Relaxed structures: Cd2SeTe

Films of Cd2SeTe with (100) faces were cut to different thicknesses. Each has the bulk's composition, and bare surfaces. Indices refer to the conventional cell of the ordered crystal (P4/nmm). The in-plane lattice was held at the bulk's, and all atoms relaxed.

Cd2SeTe (P4/nmm), relaxed in PBEsol (Quantum ESPRESSO):
{"group": "P4/nmm", "origin": 2, "cell": {"a": 4.117, "c": 11.726}, "sites": [["Cd", "2c", 0.25, 0.25, 0.1167], ["Cd", "2c", 0.25, 0.25, 0.6421], ["Se", "2c", 0.25, 0.25, 0.8817], ["Te", "2c", 0.25, 0.25, 0.3712]]}

The (100) surface of Cd2SeTe (P4/nmm), 4.2 Å film, relaxed in r2SCAN (VASP):
8
Lattice="4.1759 0 0 0 11.8102 0 0 0 15.0855" pbc="T T F"
Te 3.132 4.432 6.135
Se 3.132 10.338 6.45
Cd 3.132 1.417 7.082
Cd 3.132 7.423 7.128
Cd 1.044 4.387 7.957
Cd 1.044 10.393 8.004
Se 1.044 1.473 8.635
Te 1.044 7.378 8.95

The (100) surface of Cd2SeTe (P4/nmm), 4.2 Å film, relaxed in PBEsol (Quantum ESPRESSO):
8
Lattice="4.1172 0 0 0 11.727 0 0 0 15.0855" pbc="T T F"
Te 3.088 4.402 6.158
Se 3.088 10.261 6.465
Cd 3.088 1.412 7.058
Cd 3.088 7.361 7.091
Cd 1.029 4.366 7.995
Cd 1.029 10.315 8.028
Se 1.029 1.466 8.62
Te 1.029 7.325 8.928

The (100) surface of Cd2SeTe (P4/nmm), 6.3 Å film, relaxed in r2SCAN (VASP):
12
Lattice="4.1759 0 0 0 11.8102 0 0 0 17.1707" pbc="T T F"
Te 3.132 4.212 6.375
Se 3.132 10.468 6.604
Cd 3.132 1.421 6.74
Cd 3.132 7.863 6.721
Se 1.044 1.341 8.585
Cd 1.044 4.169 8.585
Te 1.044 7.141 8.585
Cd 1.044 10.409 8.585
Cd 3.132 1.421 10.431
Cd 3.132 7.863 10.449
Se 3.132 10.468 10.567
Te 3.132 4.212 10.796

The (100) surface of Cd2SeTe (P4/nmm), 6.3 Å film, relaxed in PBEsol (Quantum ESPRESSO):
12
Lattice="4.1172 0 0 0 11.727 0 0 0 17.1707" pbc="T T F"
Te 3.088 4.2 6.393
Se 3.088 10.404 6.636
Cd 3.088 1.41 6.746
Cd 3.088 7.802 6.724
Se 1.029 1.344 8.585
Cd 1.029 4.132 8.585
Te 1.029 7.06 8.585
Cd 1.029 10.319 8.585
Cd 3.088 1.41 10.425
Cd 3.088 7.802 10.446
Se 3.088 10.404 10.535
Te 3.088 4.2 10.778

The (100) surface of Cd2SeTe (P4/nmm), 8.3 Å film, relaxed in r2SCAN (VASP):
16
Lattice="4.1759 0 0 0 11.8102 0 0 0 19.256" pbc="T T F"
Te 3.132 4.035 5.512
Se 3.132 10.693 5.772
Cd 1.044 5.417 6.629
Cd 1.044 11.686 6.929
Cd 3.132 8.94 7.664
Cd 3.132 2.822 8.004
Te 1.044 7.347 8.563
Se 1.044 1.516 8.92
Se 3.132 10.294 10.336
Te 3.132 4.463 10.693
Cd 1.044 8.988 11.252
Cd 1.044 2.87 11.592
Cd 3.132 0.124 12.327
Cd 3.132 6.394 12.627
Se 1.044 1.117 13.484
Te 1.044 7.775 13.744

The (100) surface of Cd2SeTe (P4/nmm), 8.3 Å film, relaxed in PBEsol (Quantum ESPRESSO):
16
Lattice="4.1172 0 0 0 11.727 0 0 0 19.256" pbc="T T F"
Te 3.088 4.035 5.538
Se 3.088 10.548 5.807
Cd 1.029 5.369 6.735
Cd 1.029 11.531 6.992
Cd 3.088 8.838 7.713
Cd 3.088 2.758 7.971
Te 1.029 7.269 8.682
Se 1.029 1.473 8.937
Se 3.088 10.254 10.319
Te 3.088 4.458 10.574
Cd 1.029 8.969 11.285
Cd 1.029 2.889 11.543
Cd 3.088 0.196 12.264
Cd 3.088 6.358 12.521
Se 1.029 1.179 13.449
Te 1.029 7.692 13.718
